Crystal record: Na5CoO4 (Pmn21)

The starting structure is Materials Project mp-776641.

VASP relaxed the atoms and the lattice in PBE+U, with PBE PAW potentials (O, Na_pv, Co), a 520 eV cutoff, Gaussian smearing of 0.05 eV, U = 3.32 eV on Co d and 3×4×4 k-points along the computed cell's own vectors. r2SCAN was run once at that geometry, with no U, from the same starting spins. The spins are collinear and spin–orbit coupling is left out, so no moment has an orbital part. An atom's moment is the part within a sphere round it, so the atoms' moments needn't add up to the cell's. In a test, such moments on V to Ni lay typically 0.2 to 0.4 μB from measured ordered moments. In a test, a search of spin orders like the one below ended with antiparallel spins for three in four known antiferromagnets, and with parallel ones for seven in eight ferromagnets.

Computing times, on virtual CPUs of a shared Intel Xeon server
Method | k-points | Work | Runs | Total CPU time
PBE+U (VASP) | 3×4×4 | 1 cell of 20 atoms, relaxed | 11 | 2.5 h
r2SCAN (VASP) | 3×4×4 | 1 cell of 20 atoms, fixed geometry | 1 | 38 min
A total includes any relaxation, mostly from another method's geometry, and further runs for band edges, spin states, other properties or references, whose cells and meshes can differ.

The PBE+U formation energy is against the pure elements, each relaxed by the same method but with no U on Co. It includes the fitted corrections of Wang et al. (2021) that the Materials Project uses: −0.687 eV for each O and −1.638 eV for each Co. In a test on known compounds, such values lay typically 0.05 eV per atom from measured enthalpies, and over 0.18 in one case of ten. It doesn't show whether the crystal is stable against other compounds.

The crystal is orthorhombic (Pmn21). Its 20-atom cell in JSON:
{"lattice_angstrom": [[7.6723, 0.0, 0.0], [0.0, 6.0808, 0.0], [0.0, 0.0, 5.943]], "species": ["O", "O", "O", "O", "O", "O", "O", "O", "Na", "Na", "Na", "Na", "Na", "Na", "Na", "Na", "Na", "Na", "Co", "Co"], "fractional": [[0.0, 0.7454, 0.691], [0.5, 0.8736, 0.5988], [0.7206, 0.2697, 0.6014], [0.2794, 0.2697, 0.6014], [0.5, 0.2546, 0.191], [0.0, 0.1264, 0.0988], [0.2206, 0.7303, 0.1014], [0.7794, 0.7303, 0.1014], [0.6839, 0.0671, 0.9309], [0.3161, 0.0671, 0.9309], [0.3003, 0.6139, 0.7472], [0.6997, 0.6139, 0.7472], [0.0, 0.3259, 0.7466], [0.1839, 0.9329, 0.4309], [0.8161, 0.9329, 0.4309], [0.1997, 0.3861, 0.2472], [0.8003, 0.3861, 0.2472], [0.5, 0.6741, 0.2466], [0.0, 0.8243, 0.9968], [0.5, 0.1757, 0.4968]]}

Spin moments in μB, in the same order of atoms:
PBE+U: 0.21 −0.16 −0.19 −0.19 −0.21 0.16 0.19 0.19 0.00 0.00 0.00 0.00 −0.01 0.00 0.00 0.00 0.00 0.01 2.96 −2.96
r2SCAN: 0.23 −0.19 −0.21 −0.21 −0.23 0.19 0.21 0.21 0.00 0.00 0.00 0.00 −0.01 0.00 0.00 0.00 0.00 0.01 2.91 −2.91

Property | Method and value
Net spin moment of the 20-atom cell | PBE+U gives 0.00 μB, r2SCAN gives 0.00 μB
Formation energy | PBE+U gives −1.544 eV/atom
Volume | PBE+U gives 13.86 Å³ per atom

In PBE+U the state given has antiparallel spins that cancel, and a gap at the computed k-points. Its spins started with sizes of 4 μB on Co. The crystal was first relaxed from a start with parallel spins, and one other pattern of signs was then tried at that geometry. That lay 4 meV per atom of Co below the first state, so it was relaxed in its turn and is the one given. The first had parallel spins, with a net moment of 8.00 μB for this cell. So small a difference leaves the true order open. The same was done from low starting moments on Co, which ended 32 meV per atom higher, with up to 1.9 μB on Co. The relaxation kept the symmetry of the atoms and their starting spins. Any distortions of under 0.02 Å were then averaged out.